Relaxed structures: NaNO2

In NaNO2, every O atom was replaced by S or Se. Each began in the structure of NaNO2, and the atoms and the lattice relaxed within its symmetry.

NaNO2 (Imm2), relaxed in PBE (VASP):
{"group": "Imm2", "cell": {"a": 3.642, "b": 5.475, "c": 5.609}, "sites": [["N", "2a", 0, 0, 0.1238], ["Na", "2a", 0, 0, 0.5855], ["O", "4d", 0, 0.1955, 0.0009]]}
